Relaxed structures: Ga3In2Bi5

Biaxial strain was applied to Ga3In2Bi5 in the (100) plane. Positive strain is tensile. Indices refer to the conventional cell of the ordered crystal (I-4m2). On the cubic axes of the simpler crystal in which In and Ga aren't told apart, (100) is of the type {110}. The atoms and the rest of the lattice relaxed, so that the only stress is the imposed one.

Ga3In2Bi5 (I-4m2), relaxed in HSE12 (our DFT code):
{"group": "I-4m2", "cell": {"a": 4.59, "c": 32.478}, "sites": [["Bi", "2d", 0, 0.5, 0.75], ["Bi", "4f", 0, 0.5, 0.155], ["Bi", "4f", 0, 0.5, 0.5474], ["Ga", "2b", 0, 0, 0.5], ["Ga", "4e", 0, 0, 0.2976], ["In", "4e", 0, 0, 0.1012]]}

Ga3In2Bi5 (I-4m2), +0.8% biaxial strain in the (100) plane, relaxed in r2SCAN (our DFT code):
{"group": "Imm2", "cell": {"a": 4.578, "b": 4.644, "c": 32.879}, "sites": [["Bi", "2a", 0, 0, 0.1555], ["Bi", "2a", 0, 0, 0.345], ["Bi", "2a", 0, 0, 0.5476], ["Bi", "2a", 0, 0, 0.7502], ["Bi", "2a", 0, 0, 0.9529], ["Ga", "2b", 0, 0.5, 0.2022], ["Ga", "2b", 0, 0.5, 0.7973], ["Ga", "2b", 0, 0.5, 0.9998], ["In", "2b", 0, 0.5, 0.3985], ["In", "2b", 0, 0.5, 0.601]]}

Ga3In2Bi5 (I-4m2), +0.8% biaxial strain in the (100) plane, relaxed in PBEsol (our DFT code):
{"group": "Imm2", "cell": {"a": 4.554, "b": 4.623, "c": 32.748}, "sites": [["Bi", "2b", 0, 0.5, 0.1555], ["Bi", "2b", 0, 0.5, 0.345], ["Bi", "2b", 0, 0.5, 0.5476], ["Bi", "2b", 0, 0.5, 0.7503], ["Bi", "2b", 0, 0.5, 0.953], ["Ga", "2a", 0, 0, 0.2022], ["Ga", "2a", 0, 0, 0.7973], ["Ga", "2a", 0, 0, 0.9997], ["In", "2a", 0, 0, 0.3984], ["In", "2a", 0, 0, 0.6009]]}

Ga3In2Bi5 (I-4m2), +0.8% biaxial strain in the (100) plane, relaxed in HSE06 (our DFT code):
{"group": "Imm2", "cell": {"a": 4.58, "b": 4.642, "c": 32.836}, "sites": [["Bi", "2b", 0, 0.5, 0.1552], ["Bi", "2b", 0, 0.5, 0.3452], ["Bi", "2b", 0, 0.5, 0.5476], ["Bi", "2b", 0, 0.5, 0.7502], ["Bi", "2b", 0, 0.5, 0.9528], ["Ga", "2a", 0, 0, 0.2022], ["Ga", "2a", 0, 0, 0.7975], ["Ga", "2a", 0, 0, 0.9998], ["In", "2a", 0, 0, 0.3986], ["In", "2a", 0, 0, 0.6009]]}

Ga3In2Bi5 (I-4m2), +0.8% biaxial strain in the (100) plane, relaxed in HSE12 (our DFT code):
{"group": "Imm2", "cell": {"a": 4.567, "b": 4.626, "c": 32.746}, "sites": [["Bi", "2b", 0, 0.5, 0.1552], ["Bi", "2b", 0, 0.5, 0.3452], ["Bi", "2b", 0, 0.5, 0.5476], ["Bi", "2b", 0, 0.5, 0.7502], ["Bi", "2b", 0, 0.5, 0.9528], ["Ga", "2a", 0, 0, 0.2022], ["Ga", "2a", 0, 0, 0.7975], ["Ga", "2a", 0, 0, 0.9998], ["In", "2a", 0, 0, 0.3986], ["In", "2a", 0, 0, 0.601]]}

Ga3In2Bi5 (I-4m2), +0.8% biaxial strain in the (100) plane, relaxed in LDA (CP2K):
{"group": "Imm2", "cell": {"a": 4.502, "b": 4.568, "c": 32.347}, "sites": [["Bi", "2b", 0, 0.5, 0.1554], ["Bi", "2b", 0, 0.5, 0.3451], ["Bi", "2b", 0, 0.5, 0.5476], ["Bi", "2b", 0, 0.5, 0.7503], ["Bi", "2b", 0, 0.5, 0.9529], ["Ga", "2a", 0, 0, 0.2022], ["Ga", "2a", 0, 0, 0.7973], ["Ga", "2a", 0, 0, 0.9997], ["In", "2a", 0, 0, 0.3985], ["In", "2a", 0, 0, 0.6009]]}

Ga3In2Bi5 (I-4m2), +1.6% biaxial strain in the (100) plane, relaxed in r2SCAN (our DFT code):
{"group": "Imm2", "cell": {"a": 4.551, "b": 4.681, "c": 33.14}, "sites": [["Bi", "2b", 0, 0.5, 0.1557], ["Bi", "2b", 0, 0.5, 0.3453], ["Bi", "2b", 0, 0.5, 0.5478], ["Bi", "2b", 0, 0.5, 0.7504], ["Bi", "2b", 0, 0.5, 0.9531], ["Ga", "2a", 0, 0, 0.202], ["Ga", "2a", 0, 0, 0.7971], ["Ga", "2a", 0, 0, 0.9996], ["In", "2a", 0, 0, 0.3982], ["In", "2a", 0, 0, 0.6007]]}

Ga3In2Bi5 (I-4m2), +1.6% biaxial strain in the (100) plane, relaxed in PBEsol (our DFT code):
{"group": "Imm2", "cell": {"a": 4.523, "b": 4.66, "c": 33.008}, "sites": [["Bi", "2a", 0, 0, 0.1558], ["Bi", "2a", 0, 0, 0.3453], ["Bi", "2a", 0, 0, 0.5479], ["Bi", "2a", 0, 0, 0.7505], ["Bi", "2a", 0, 0, 0.9532], ["Ga", "2b", 0, 0.5, 0.202], ["Ga", "2b", 0, 0.5, 0.797], ["Ga", "2b", 0, 0.5, 0.9995], ["In", "2b", 0, 0.5, 0.3981], ["In", "2b", 0, 0.5, 0.6006]]}

Ga3In2Bi5 (I-4m2), +1.6% biaxial strain in the (100) plane, relaxed in HSE06 (our DFT code):
{"group": "Imm2", "cell": {"a": 4.556, "b": 4.679, "c": 33.096}, "sites": [["Bi", "2b", 0, 0.5, 0.1554], ["Bi", "2b", 0, 0.5, 0.3455], ["Bi", "2b", 0, 0.5, 0.5479], ["Bi", "2b", 0, 0.5, 0.7504], ["Bi", "2b", 0, 0.5, 0.953], ["Ga", "2a", 0, 0, 0.202], ["Ga", "2a", 0, 0, 0.7973], ["Ga", "2a", 0, 0, 0.9996], ["In", "2a", 0, 0, 0.3983], ["In", "2a", 0, 0, 0.6007]]}

Ga3In2Bi5 (I-4m2), +1.6% biaxial strain in the (100) plane, relaxed in HSE12 (our DFT code):
{"group": "Imm2", "cell": {"a": 4.545, "b": 4.663, "c": 33.005}, "sites": [["Bi", "2a", 0, 0, 0.1553], ["Bi", "2a", 0, 0, 0.3455], ["Bi", "2a", 0, 0, 0.5478], ["Bi", "2a", 0, 0, 0.7504], ["Bi", "2a", 0, 0, 0.9529], ["Ga", "2b", 0, 0.5, 0.202], ["Ga", "2b", 0, 0.5, 0.7973], ["Ga", "2b", 0, 0.5, 0.9997], ["In", "2b", 0, 0.5, 0.3984], ["In", "2b", 0, 0.5, 0.6007]]}

Ga3In2Bi5 (I-4m2), +1.6% biaxial strain in the (100) plane, relaxed in LDA (CP2K):
{"group": "Imm2", "cell": {"a": 4.473, "b": 4.604, "c": 32.604}, "sites": [["Bi", "2a", 0, 0, 0.1557], ["Bi", "2a", 0, 0, 0.3454], ["Bi", "2a", 0, 0, 0.5479], ["Bi", "2a", 0, 0, 0.7505], ["Bi", "2a", 0, 0, 0.9531], ["Ga", "2b", 0, 0.5, 0.202], ["Ga", "2b", 0, 0.5, 0.7971], ["Ga", "2b", 0, 0.5, 0.9995], ["In", "2b", 0, 0.5, 0.3982], ["In", "2b", 0, 0.5, 0.6007]]}

Ga3In2Bi5 (I-4m2), +2.4% biaxial strain in the (100) plane, relaxed in r2SCAN (our DFT code):
{"group": "Imm2", "cell": {"a": 4.526, "b": 4.718, "c": 33.401}, "sites": [["Bi", "2a", 0, 0, 0.1559], ["Bi", "2a", 0, 0, 0.3455], ["Bi", "2a", 0, 0, 0.5481], ["Bi", "2a", 0, 0, 0.7506], ["Bi", "2a", 0, 0, 0.9533], ["Ga", "2b", 0, 0.5, 0.2019], ["Ga", "2b", 0, 0.5, 0.797], ["Ga", "2b", 0, 0.5, 0.9994], ["In", "2b", 0, 0.5, 0.398], ["In", "2b", 0, 0.5, 0.6005]]}

Ga3In2Bi5 (I-4m2), +2.4% biaxial strain in the (100) plane, relaxed in PBEsol (our DFT code):
{"group": "Imm2", "cell": {"a": 4.491, "b": 4.697, "c": 33.268}, "sites": [["Bi", "2a", 0, 0, 0.1561], ["Bi", "2a", 0, 0, 0.3456], ["Bi", "2a", 0, 0, 0.5482], ["Bi", "2a", 0, 0, 0.7508], ["Bi", "2a", 0, 0, 0.9535], ["Ga", "2b", 0, 0.5, 0.2018], ["Ga", "2b", 0, 0.5, 0.7968], ["Ga", "2b", 0, 0.5, 0.9992], ["In", "2b", 0, 0.5, 0.3978], ["In", "2b", 0, 0.5, 0.6003]]}

Ga3In2Bi5 (I-4m2), +2.4% biaxial strain in the (100) plane, relaxed in HSE06 (our DFT code):
{"group": "Imm2", "cell": {"a": 4.533, "b": 4.716, "c": 33.357}, "sites": [["Bi", "2b", 0, 0.5, 0.1555], ["Bi", "2b", 0, 0.5, 0.3457], ["Bi", "2b", 0, 0.5, 0.5481], ["Bi", "2b", 0, 0.5, 0.7506], ["Bi", "2b", 0, 0.5, 0.9532], ["Ga", "2a", 0, 0, 0.2018], ["Ga", "2a", 0, 0, 0.7972], ["Ga", "2a", 0, 0, 0.9995], ["In", "2a", 0, 0, 0.3981], ["In", "2a", 0, 0, 0.6005]]}

Ga3In2Bi5 (I-4m2), +2.4% biaxial strain in the (100) plane, relaxed in HSE12 (our DFT code):
{"group": "Imm2", "cell": {"a": 4.523, "b": 4.7, "c": 33.265}, "sites": [["Bi", "2b", 0, 0.5, 0.1554], ["Bi", "2b", 0, 0.5, 0.3457], ["Bi", "2b", 0, 0.5, 0.548], ["Bi", "2b", 0, 0.5, 0.7505], ["Bi", "2b", 0, 0.5, 0.9531], ["Ga", "2a", 0, 0, 0.2018], ["Ga", "2a", 0, 0, 0.7972], ["Ga", "2a", 0, 0, 0.9995], ["In", "2a", 0, 0, 0.3982], ["In", "2a", 0, 0, 0.6005]]}

Ga3In2Bi5 (I-4m2), +2.4% biaxial strain in the (100) plane, relaxed in LDA (CP2K):
{"group": "Imm2", "cell": {"a": 4.445, "b": 4.64, "c": 32.861}, "sites": [["Bi", "2a", 0, 0, 0.1559], ["Bi", "2a", 0, 0, 0.3456], ["Bi", "2a", 0, 0, 0.5481], ["Bi", "2a", 0, 0, 0.7507], ["Bi", "2a", 0, 0, 0.9533], ["Ga", "2b", 0, 0.5, 0.2018], ["Ga", "2b", 0, 0.5, 0.7969], ["Ga", "2b", 0, 0.5, 0.9993], ["In", "2b", 0, 0.5, 0.3979], ["In", "2b", 0, 0.5, 0.6004]]}

Ga3In2Bi5 (I-4m2), +2.4% biaxial strain in the (100) plane, other dimensions held, relaxed in r2SCAN (our DFT code):
{"group": "Imm2", "cell": {"a": 4.607, "b": 4.718, "c": 33.401}, "sites": [["Bi", "2a", 0, 0, 0.1555], ["Bi", "2a", 0, 0, 0.3453], ["Bi", "2a", 0, 0, 0.5478], ["Bi", "2a", 0, 0, 0.7504], ["Bi", "2a", 0, 0, 0.953], ["Ga", "2b", 0, 0.5, 0.2021], ["Ga", "2b", 0, 0.5, 0.7972], ["Ga", "2b", 0, 0.5, 0.9997], ["In", "2b", 0, 0.5, 0.3983], ["In", "2b", 0, 0.5, 0.6008]]}

Ga3In2Bi5 (I-4m2), +2.4% biaxial strain in the (100) plane, other dimensions held, relaxed in PBEsol (our DFT code):
{"group": "Imm2", "cell": {"a": 4.586, "b": 4.697, "c": 33.268}, "sites": [["Bi", "2b", 0, 0.5, 0.1556], ["Bi", "2b", 0, 0.5, 0.3453], ["Bi", "2b", 0, 0.5, 0.5478], ["Bi", "2b", 0, 0.5, 0.7504], ["Bi", "2b", 0, 0.5, 0.953], ["Ga", "2a", 0, 0, 0.2021], ["Ga", "2a", 0, 0, 0.7972], ["Ga", "2a", 0, 0, 0.9996], ["In", "2a", 0, 0, 0.3983], ["In", "2a", 0, 0, 0.6008]]}

Ga3In2Bi5 (I-4m2), +2.4% biaxial strain in the (100) plane, other dimensions held, relaxed in HSE06 (our DFT code):
{"group": "Imm2", "cell": {"a": 4.605, "b": 4.716, "c": 33.357}, "sites": [["Bi", "2b", 0, 0.5, 0.1552], ["Bi", "2b", 0, 0.5, 0.3455], ["Bi", "2b", 0, 0.5, 0.5479], ["Bi", "2b", 0, 0.5, 0.7503], ["Bi", "2b", 0, 0.5, 0.9529], ["Ga", "2a", 0, 0, 0.202], ["Ga", "2a", 0, 0, 0.7974], ["Ga", "2a", 0, 0, 0.9997], ["In", "2a", 0, 0, 0.3984], ["In", "2a", 0, 0, 0.6007]]}

Ga3In2Bi5 (I-4m2), +2.4% biaxial strain in the (100) plane, other dimensions held, relaxed in HSE12 (our DFT code):
{"group": "Imm2", "cell": {"a": 4.589, "b": 4.7, "c": 33.265}, "sites": [["Bi", "2b", 0, 0.5, 0.1552], ["Bi", "2b", 0, 0.5, 0.3455], ["Bi", "2b", 0, 0.5, 0.5478], ["Bi", "2b", 0, 0.5, 0.7503], ["Bi", "2b", 0, 0.5, 0.9528], ["Ga", "2a", 0, 0, 0.202], ["Ga", "2a", 0, 0, 0.7974], ["Ga", "2a", 0, 0, 0.9997], ["In", "2a", 0, 0, 0.3984], ["In", "2a", 0, 0, 0.6008]]}

Ga3In2Bi5 (I-4m2), +2.4% biaxial strain in the (100) plane, other dimensions held, relaxed in LDA (CP2K):
{"group": "Imm2", "cell": {"a": 4.532, "b": 4.64, "c": 32.861}, "sites": [["Bi", "2b", 0, 0.5, 0.1555], ["Bi", "2b", 0, 0.5, 0.3454], ["Bi", "2b", 0, 0.5, 0.5478], ["Bi", "2b", 0, 0.5, 0.7504], ["Bi", "2b", 0, 0.5, 0.9529], ["Ga", "2a", 0, 0, 0.2021], ["Ga", "2a", 0, 0, 0.7973], ["Ga", "2a", 0, 0, 0.9996], ["In", "2a", 0, 0, 0.3983], ["In", "2a", 0, 0, 0.6008]]}
